Relaxed structures: Ni2H

One point defect at a time was put into Ni2H: H vacancy; Ni vacancy; C interstitial. The perfect cell has 27 atoms. Its lattice was held, and the atoms relaxed.

Ni2H (P-3m1), spin-polarized, relaxed in r2SCAN:
{"group": "P-3m1", "cell": {"a": 2.517, "c": 4.188}, "sites": [["H", "1a", 0, 0, 0], ["Ni", "2d", "1/3", "2/3", 0.2594]]}

Ni2H (P-3m1), spin-polarized, relaxed in PBEsol:
{"group": "P-3m1", "cell": {"a": 2.512, "c": 4.163}, "sites": [["H", "1a", 0, 0, 0], ["Ni", "2d", "1/3", "2/3", 0.2591]]}

Ni2H (P-3m1), spin-polarized, relaxed in r2SCAN+rVV10:
{"group": "P-3m1", "cell": {"a": 2.509, "c": 4.174}, "sites": [["H", "1a", 0, 0, 0], ["Ni", "2d", "1/3", "2/3", 0.7403]]}

A neutral H vacancy in Ni2H (P-3m1), 27-atom cell, spin-polarized, relaxed in r2SCAN:
{"group": "R-3m", "cell": {"a": 7.552, "c": 12.565}, "sites": [["H", "6c", 0, 0, 0.3337], ["H", "18f", 0, 0.334, 0], ["Ni", "18h", 0.1088, 0.2176, 0.0853], ["Ni", "18h", 0.1097, 0.5549, 0.4199], ["Ni", "18h", 0.111, 0.2219, 0.42]]}

A neutral H vacancy in Ni2H (P-3m1), 27-atom cell, spin-polarized, relaxed in PBEsol:
{"group": "R-3m", "cell": {"a": 7.536, "c": 12.488}, "sites": [["H", "6c", 0, 0, 0.3337], ["H", "18f", 0, 0.3326, 0], ["Ni", "18h", 0.1092, 0.2184, 0.0852], ["Ni", "18h", 0.1101, 0.5551, 0.4198], ["Ni", "18h", 0.1109, 0.5555, 0.0866]]}

A neutral H vacancy in Ni2H (P-3m1), 27-atom cell, spin-polarized, relaxed in r2SCAN+rVV10:
{"group": "R-3m", "cell": {"a": 7.528, "c": 12.523}, "sites": [["H", "6c", 0, 0, 0.3338], ["H", "18f", 0, 0.334, 0], ["Ni", "18h", 0.1088, 0.2176, 0.0853], ["Ni", "18h", 0.1098, 0.5549, 0.42], ["Ni", "18h", 0.111, 0.222, 0.4201]]}

A neutral Ni vacancy in Ni2H (P-3m1), 27-atom cell, spin-polarized, relaxed in r2SCAN:
{"group": "R3m", "cell": {"a": 7.552, "c": 12.565}, "sites": [["H", "9b", 0.2153, 0.1076, 0.7758], ["H", "9b", 0.2206, 0.4412, 0.1144], ["H", "9b", 0.2215, 0.4431, 0.7775], ["Ni", "3a", 0, 0, 0.5294], ["Ni", "3a", 0, 0, 0.8653], ["Ni", "9b", 0.1091, 0.5546, 0.3577], ["Ni", "9b", 0.1101, 0.2202, 0.356], ["Ni", "9b", 0.1104, 0.5552, 0.6929], ["Ni", "18c", 0.0057, 0.3372, 0.8641]]}

A neutral Ni vacancy in Ni2H (P-3m1), 27-atom cell, spin-polarized, relaxed in PBEsol:
{"group": "R3m", "cell": {"a": 7.536, "c": 12.488}, "sites": [["H", "9b", 0.2194, 0.1097, 0.1124], ["H", "9b", 0.2208, 0.4415, 0.1119], ["H", "9b", 0.2217, 0.1109, 0.7767], ["Ni", "3a", 0, 0, 0.5304], ["Ni", "3a", 0, 0, 0.8648], ["Ni", "9b", 0.1087, 0.5543, 0.3581], ["Ni", "9b", 0.1106, 0.2211, 0.3566], ["Ni", "9b", 0.1111, 0.5555, 0.6928], ["Ni", "18c", 0.0038, 0.3361, 0.8636]]}

A neutral Ni vacancy in Ni2H (P-3m1), 27-atom cell, spin-polarized, relaxed in r2SCAN+rVV10:
{"group": "R3m", "cell": {"a": 7.528, "c": 12.523}, "sites": [["H", "9b", 0.2162, 0.1081, 0.776], ["H", "9b", 0.2207, 0.4414, 0.1141], ["H", "9b", 0.2219, 0.111, 0.1115], ["Ni", "3a", 0, 0, 0.5295], ["Ni", "3a", 0, 0, 0.8653], ["Ni", "9b", 0.1091, 0.5545, 0.3576], ["Ni", "9b", 0.11, 0.22, 0.3557], ["Ni", "9b", 0.1106, 0.5553, 0.6928], ["Ni", "18c", 0.0056, 0.3372, 0.8641]]}

A neutral C interstitial in Ni2H (P-3m1), 27-atom cell, spin-polarized, relaxed in r2SCAN:
{"group": "R-3m", "cell": {"a": 7.552, "c": 12.565}, "sites": [["C", "3b", 0, 0, 0.5], ["H", "3a", 0, 0, 0], ["H", "6c", 0, 0, 0.3066], ["H", "18f", 0, 0.3246, 0], ["Ni", "18h", 0.103, 0.5515, 0.0841], ["Ni", "18h", 0.1088, 0.5544, 0.4205], ["Ni", "18h", 0.1092, 0.2184, 0.0859]]}

A neutral C interstitial in Ni2H (P-3m1), 27-atom cell, spin-polarized, relaxed in PBEsol:
{"group": "R-3m", "cell": {"a": 7.536, "c": 12.488}, "sites": [["C", "3b", 0, 0, 0.5], ["H", "3a", 0, 0, 0], ["H", "6c", 0, 0, 0.3106], ["H", "18f", 0, 0.3245, 0], ["Ni", "18h", 0.103, 0.5515, 0.0839], ["Ni", "18h", 0.1089, 0.5545, 0.4205], ["Ni", "18h", 0.1093, 0.2185, 0.086]]}

A neutral C interstitial in Ni2H (P-3m1), 27-atom cell, spin-polarized, relaxed in r2SCAN+rVV10:
{"group": "R-3m", "cell": {"a": 7.528, "c": 12.523}, "sites": [["C", "3b", 0, 0, 0.5], ["H", "3a", 0, 0, 0], ["H", "6c", 0, 0, 0.3076], ["H", "18f", 0, 0.3245, 0], ["Ni", "18h", 0.1028, 0.5514, 0.084], ["Ni", "18h", 0.1088, 0.5544, 0.4206], ["Ni", "18h", 0.1092, 0.2185, 0.086]]}
